UCo2Ni2In (Imm2)

UCo2Ni2In was built from UCo4Sn (F-43m) by making a 1 + 1 superlattice of Co and Ni (001) planes, then replacing Sn by In.

The geometry is from PBEsol (our DFT code, 420 eV cutoff) under symmetry constraints. Single-point runs followed with the hybrid HSE06 (our DFT code) and r2SCAN (VASP). Values from the machine-learned potential MACE-MPA-0 follow a separate relaxation.

Computing times, on virtual CPUs of a shared AMD EPYC server
Method | k-points | One run
PBEsol (our DFT code) | 11×11×11 | 2.1 min on 2 CPUs
r2SCAN (VASP) | 11×11×11 | not given
HSE06 (our DFT code) | 9×9×9 | 9.7 min on 16 CPUs
MACE-MPA-0 | n/a | under 1 s on 1 CPU
One run is the wall time to compute the 6-atom cell from scratch, at fixed geometry with those k-points, plus any analysis of its bands, orbitals and charges, which differs between methods.

The properties listed below are for a state with no moment on Co or Ni. Spin-orbit coupling is left out of the properties listed below, though it is strong in a 5f shell. Spin-orbit coupling splits 5f bands by about 1 eV, so the gaps, masses and densities of states of a method without it are rough. PBEsol: Without a Hubbard U, the 5f levels lie too near the Fermi level, and PBEsol's volumes for magnetic 5f compounds are typically 4 to 5% below the measured ones. r2SCAN: A partly filled 5f shell can settle in one of several states, which need not be the lowest, nor the same in every cell. HSE06 tends to make a metal's bands too wide and its moments too large, so a GGA is often nearer to measurement. The density of states is a broadened average over interpolated bands, and can be 20% or more from the value at the Fermi level itself.

Orthorhombic, Imm2 (No. 44), with a = 4.798 Å, b = 4.924 Å, c = 6.895 Å
Ni 4c (0.251, 0, 0.876)
Co 4d (0, 0.252, 0.622)
In 2a (0, 0, 0.251)
U 2b (0, 1/2, 0.003)

At 0 K, MACE-MPA-0 finds a vibration that is very soft or unstable.

Property | Method and value
Formation energy (eV/atom) | PBEsol gives −0.156, MACE-MPA-0 gives −0.117
Volume per atom (Å³) | PBEsol gives 13.58, MACE-MPA-0 gives 14.50
Bulk modulus (GPa) | MACE-MPA-0 gives 149
Density of states at E_F (states/eV per atom) | PBEsol gives 0.84, HSE06 gives 0.40, r2SCAN gives 0.73

It has no band gap in PBEsol, and the states at the Fermi level are mainly Co d, U f and Ni d. It has none in HSE06 either.